Relaxed structures: WSi2C3

A uniaxial stress strained WSi2C3 along [001]. Positive strain is tensile. Indices refer to the conventional cell of the ordered crystal (Imm2). The atoms and the rest of the lattice relaxed, so that the only stress is the imposed one.

WSi2C3 (Imm2), relaxed in BEEF-vdW (VASP):
{"group": "Imm2", "cell": {"a": 3.047, "b": 9.643, "c": 4.637}, "sites": [["C", "2b", 0, 0.5, 0.9592], ["C", "4d", 0, 0.1817, 0.0099], ["Si", "4d", 0, 0.3331, 0.7458], ["W", "2a", 0, 0, 0.7792]]}

WSi2C3 (Imm2), relaxed in HSE06 (our DFT code):
{"group": "Imm2", "cell": {"a": 3.028, "b": 9.592, "c": 4.597}, "sites": [["C", "2b", 0, 0.5, 0.9616], ["C", "4d", 0, 0.1813, 0.0084], ["Si", "4d", 0, 0.3335, 0.7455], ["W", "2a", 0, 0, 0.7807]]}

WSi2C3 (Imm2), relaxed in vdW-DF2 (SIESTA):
{"group": "Imm2", "cell": {"a": 3.119, "b": 9.82, "c": 4.75}, "sites": [["C", "2b", 0, 0.5, 0.9615], ["C", "4d", 0, 0.1793, 0.0103], ["Si", "4d", 0, 0.3322, 0.7468], ["W", "2a", 0, 0, 0.7744]]}

WSi2C3 (Imm2), -0.75% uniaxial strain along [001], relaxed in r2SCAN (our DFT code):
{"group": "Imm2", "cell": {"a": 3.039, "b": 9.635, "c": 4.578}, "sites": [["C", "2b", 0, 0.5, 0.9599], ["C", "4d", 0, 0.1815, 0.009], ["Si", "4d", 0, 0.3333, 0.7458], ["W", "2a", 0, 0, 0.7805]]}

WSi2C3 (Imm2), -0.75% uniaxial strain along [001], relaxed in PBEsol (our DFT code):
{"group": "Imm2", "cell": {"a": 3.045, "b": 9.588, "c": 4.576}, "sites": [["C", "2b", 0, 0.5, 0.9641], ["C", "4d", 0, 0.1802, 0.009], ["Si", "4d", 0, 0.3329, 0.7461], ["W", "2a", 0, 0, 0.7757]]}

WSi2C3 (Imm2), -0.75% uniaxial strain along [001], relaxed in BEEF-vdW (VASP):
{"group": "Imm2", "cell": {"a": 3.052, "b": 9.671, "c": 4.602}, "sites": [["C", "2b", 0, 0.5, 0.9592], ["C", "4d", 0, 0.1818, 0.0098], ["Si", "4d", 0, 0.3332, 0.7457], ["W", "2a", 0, 0, 0.7799]]}

WSi2C3 (Imm2), -0.75% uniaxial strain along [001], relaxed in HSE06 (our DFT code):
{"group": "Imm2", "cell": {"a": 3.032, "b": 9.619, "c": 4.563}, "sites": [["C", "2b", 0, 0.5, 0.9613], ["C", "4d", 0, 0.1814, 0.0082], ["Si", "4d", 0, 0.3335, 0.7454], ["W", "2a", 0, 0, 0.7814]]}

WSi2C3 (Imm2), +0.75% uniaxial strain along [001], relaxed in r2SCAN (our DFT code):
{"group": "Imm2", "cell": {"a": 3.029, "b": 9.579, "c": 4.647}, "sites": [["C", "2b", 0, 0.5, 0.9601], ["C", "4d", 0, 0.1812, 0.0094], ["Si", "4d", 0, 0.3332, 0.746], ["W", "2a", 0, 0, 0.779]]}

WSi2C3 (Imm2), +0.75% uniaxial strain along [001], relaxed in PBEsol (our DFT code):
{"group": "Imm2", "cell": {"a": 3.035, "b": 9.525, "c": 4.645}, "sites": [["C", "2b", 0, 0.5, 0.9644], ["C", "4d", 0, 0.1798, 0.0094], ["Si", "4d", 0, 0.3328, 0.7463], ["W", "2a", 0, 0, 0.7743]]}

WSi2C3 (Imm2), +0.75% uniaxial strain along [001], relaxed in BEEF-vdW (VASP):
{"group": "Imm2", "cell": {"a": 3.041, "b": 9.615, "c": 4.672}, "sites": [["C", "2b", 0, 0.5, 0.9593], ["C", "4d", 0, 0.1815, 0.0101], ["Si", "4d", 0, 0.3331, 0.746], ["W", "2a", 0, 0, 0.7786]]}

WSi2C3 (Imm2), +0.75% uniaxial strain along [001], relaxed in HSE06 (our DFT code):
{"group": "Imm2", "cell": {"a": 3.023, "b": 9.564, "c": 4.632}, "sites": [["C", "2b", 0, 0.5, 0.0382], ["C", "4d", 0, 0.1811, 0.9915], ["Si", "4d", 0, 0.3335, 0.2544], ["W", "2a", 0, 0, 0.2199]]}

WSi2C3 (Imm2), +1.5% uniaxial strain along [001], relaxed in r2SCAN (our DFT code):
{"group": "Imm2", "cell": {"a": 3.024, "b": 9.551, "c": 4.682}, "sites": [["C", "2b", 0, 0.5, 0.9601], ["C", "4d", 0, 0.181, 0.0096], ["Si", "4d", 0, 0.3331, 0.7462], ["W", "2a", 0, 0, 0.7783]]}

WSi2C3 (Imm2), +1.5% uniaxial strain along [001], relaxed in PBEsol (our DFT code):
{"group": "Imm2", "cell": {"a": 3.03, "b": 9.496, "c": 4.68}, "sites": [["C", "2b", 0, 0.5, 0.9644], ["C", "4d", 0, 0.1796, 0.0096], ["Si", "4d", 0, 0.3328, 0.7464], ["W", "2a", 0, 0, 0.7737]]}

WSi2C3 (Imm2), +1.5% uniaxial strain along [001], relaxed in BEEF-vdW (VASP):
{"group": "Imm2", "cell": {"a": 3.036, "b": 9.587, "c": 4.707}, "sites": [["C", "2b", 0, 0.5, 0.9593], ["C", "4d", 0, 0.1813, 0.0103], ["Si", "4d", 0, 0.333, 0.7461], ["W", "2a", 0, 0, 0.7779]]}

WSi2C3 (Imm2), +1.5% uniaxial strain along [001], relaxed in HSE06 (our DFT code):
{"group": "Imm2", "cell": {"a": 3.018, "b": 9.536, "c": 4.667}, "sites": [["C", "2b", 0, 0.5, 0.962], ["C", "4d", 0, 0.1809, 0.0087], ["Si", "4d", 0, 0.3335, 0.7456], ["W", "2a", 0, 0, 0.7794]]}

WSi2C3 (Imm2), +1.5% uniaxial strain along [001], relaxed in vdW-DF2 (SIESTA):
{"group": "Imm2", "cell": {"a": 3.109, "b": 9.768, "c": 4.822}, "sites": [["C", "2b", 0, 0.5, 0.9615], ["C", "4d", 0, 0.1789, 0.0105], ["Si", "4d", 0, 0.3323, 0.747], ["W", "2a", 0, 0, 0.7736]]}

WSi2C3 (Imm2), +1.5% uniaxial strain along [001], other dimensions held, relaxed in r2SCAN (our DFT code):
{"group": "Imm2", "cell": {"a": 3.034, "b": 9.606, "c": 4.682}, "sites": [["C", "2b", 0, 0.5, 0.9605], ["C", "4d", 0, 0.1808, 0.0093], ["Si", "4d", 0, 0.3332, 0.7462], ["W", "2a", 0, 0, 0.7787]]}

WSi2C3 (Imm2), +1.5% uniaxial strain along [001], other dimensions held, relaxed in PBEsol (our DFT code):
{"group": "Imm2", "cell": {"a": 3.04, "b": 9.556, "c": 4.68}, "sites": [["C", "2b", 0, 0.5, 0.9648], ["C", "4d", 0, 0.1794, 0.0092], ["Si", "4d", 0, 0.3328, 0.7465], ["W", "2a", 0, 0, 0.774]]}

WSi2C3 (Imm2), +1.5% uniaxial strain along [001], other dimensions held, relaxed in BEEF-vdW (VASP):
{"group": "Imm2", "cell": {"a": 3.047, "b": 9.642, "c": 4.707}, "sites": [["C", "2b", 0, 0.5, 0.0403], ["C", "4d", 0, 0.1811, 0.99], ["Si", "4d", 0, 0.3331, 0.2539], ["W", "2a", 0, 0, 0.2217]]}

WSi2C3 (Imm2), +1.5% uniaxial strain along [001], other dimensions held, relaxed in HSE06 (our DFT code):
{"group": "Imm2", "cell": {"a": 3.027, "b": 9.593, "c": 4.667}, "sites": [["C", "2b", 0, 0.5, 0.9621], ["C", "4d", 0, 0.1808, 0.0084], ["Si", "4d", 0, 0.3335, 0.7456], ["W", "2a", 0, 0, 0.7799]]}
